MgSn2ZnSe4 (P-42m)

This crystal was modelled from MgCd2ZnSe4 (P-42m; itself made from Cd3ZnSe4 by substitution) by replacing Cd by Sn.

We optimised the atoms and lattice with plane-wave r2SCAN in our DFT code, keeping the symmetry. For comparison we relaxed it with the hybrid HSE06 (our DFT code), PBEsol (our DFT code) and the machine-learned potential PET-OMat-S.

Computing times, on virtual CPUs of a shared AMD EPYC server
Method | k-points | One run
r2SCAN (our DFT code) | 6×6×6 | 95 s on 1 CPU
PBEsol (our DFT code) | 6×6×6 | 57 s on 1 CPU
HSE06 (our DFT code) | 3×3×3 | 42 s on 2 CPUs
HSEsol (VASP) | 3×3×3 | not given
PET-OMat-S | n/a | under 1 s on 1 CPU
One run is the wall time to compute the 8-atom cell from scratch, at fixed geometry with those k-points, plus any analysis of its bands, orbitals and charges, which differs between methods. Semilocal runs correct the energies, forces and stresses of HSE06 (our DFT code) and HSEsol (VASP) for a coarse k-mesh, and a single run's time leaves them out.

A machine-learned potential finds that this structure, once disturbed, distorts and gains at least 91 meV per atom. The HSE06 k-mesh is coarse, which can put its gap about 0.05 eV off.

data_MgSn2ZnSe4
_symmetry_space_group_name_H-M 'P-42m'
_symmetry_Int_Tables_number 111
_cell_length_a 6.058
_cell_length_b 6.058
_cell_length_c 6.667
_cell_angle_alpha 90
_cell_angle_beta 90
_cell_angle_gamma 90
loop_
_atom_site_label
_atom_site_fract_x
_atom_site_fract_y
_atom_site_fract_z
Mg1 0.5 0.5 0
Zn1 0 0 0
Se1 0.242 0.242 0.2057
Sn1 0 0.5 0.5

Mg has 4 Se at 2.60 Å; Zn has 4 Se at 2.49 Å; Sn has 4 Se at 2.91 Å.

At 0 K, r2SCAN finds no imaginary vibration at the zone centre, though PBEsol finds it unstable against strain.

Property | r2SCAN | HSE06 | PBEsol | PET-OMat-S
Band gap (eV) | 0.19 | 0.53 | 0.00 | n/a
Formation energy (eV/atom) | −0.564 | −0.555 | −0.460 | −0.529
Volume per atom (Å³) | 30.59 | 30.94 | 30.03 | 31.65
Harmonic-mean electron mass (m_e) | n/a | 0.294 | n/a | n/a
Harmonic-mean hole mass (m_e) | n/a | 0.44 | n/a | n/a
Highest TO phonon at Γ (cm⁻¹) | 251 | n/a | 246 | 236